Crystal record: NaMnS2O8 (P321)

The starting structure is that of TlAlS2O8 (P321), with Al replaced by Mn, and Tl replaced by Na.

Method
VASP relaxed the atoms and the lattice in PBE+U, with PBE PAW potentials (O, Na_pv, S, Mn_pv), a 520 eV cutoff, Gaussian smearing of 0.05 eV, U = 3.9 eV on Mn d and 5×5×3 k-points along the computed cell's own vectors. r2SCAN was run once at that geometry, with no U, from the same starting spins. The spins are collinear and spin–orbit coupling is left out, so no moment has an orbital part. An atom's moment is the part within a sphere round it, so the atoms' moments needn't add up to the cell's. In a test, such moments on V to Ni lay typically 0.2 to 0.4 μB from measured ordered moments. In a test, a search of spin orders like the one below ended with antiparallel spins for three in four known antiferromagnets, and with parallel ones for seven in eight ferromagnets.

Computing times, on virtual CPUs of a shared Intel Xeon server
Method | k-points | Work | Runs | Total CPU time
PBE+U (VASP) | 5×5×3 | 1 cell of 12 atoms, relaxed | 8 | 2.9 h
r2SCAN (VASP) | 5×5×3 | 1 cell of 12 atoms, fixed geometry | 1 | 5.4 min
A total includes any relaxation, mostly from another method's geometry, and further runs for band edges, spin states, other properties or references, whose cells and meshes can differ.

A machine-learned potential finds that the relaxed structure, once disturbed, distorts and gains about 46 meV per atom or more. The atoms moved far, or the cell changed much in shape, as it relaxed. So its bonds may not be those of the starting structure. The relaxed crystal lies within 0.1 Å of the higher symmetry P-3m1. In a test of crystals so near a higher symmetry, about one in twenty had stopped over 1 meV per atom short of its minimum. In a metal, r2SCAN tends to overstate moments. The PBE+U formation energy is against the pure elements, each relaxed by the same method but with no U on Mn. It includes the fitted corrections of Wang et al. (2021) that the Materials Project uses: −0.687 eV for each O and −1.668 eV for each Mn. In a test on known compounds, such values lay typically 0.05 eV per atom from measured enthalpies, and over 0.18 in one case of ten. It doesn't show whether the crystal is stable against other compounds.

Structure
The crystal is trigonal, P321 (No. 150), with a = 5.224 Å, c = 6.935 Å. These and the sites are of the conventional cell, and the computed one has 12 atoms.

Element | Site | Position | Spin moment in PBE+U (μB) | Spin moment in r2SCAN (μB)
O | 6g | 0.1744, 0.3538, 0.1945 | −0.04 | −0.01
O | 2d | 1/3, 2/3, 0.4737 | −0.14 | −0.11
Na | 1b | 0, 0, 1/2 | 0.00 | 0.00
S | 2d | 1/3, 2/3, 0.2620 | 0.02 | 0.02
Mn | 1a | 0, 0, 0 | 4.38 | 4.12

Results
Property | Method and value
Net spin moment of the 12-atom cell | PBE+U gives 4.00 μB, r2SCAN gives 4.00 μB
Formation energy | PBE+U gives −1.943 eV/atom
Volume | PBE+U gives 13.66 Å³ per atom

In PBE+U the state given has parallel spins, and no gap or one of under 0.1 eV. Its spins started with sizes of 5 μB on Mn. The crystal was first relaxed from a start with parallel spins, and two other patterns of signs were then tried at that geometry. The first state is the one given. The nearest other had antiparallel spins that cancel, and lay 7 meV per atom of Mn above it. So small a difference leaves the true order open. The relaxation kept the symmetry of the atoms and their starting spins. Any distortions of under 0.02 Å were then averaged out.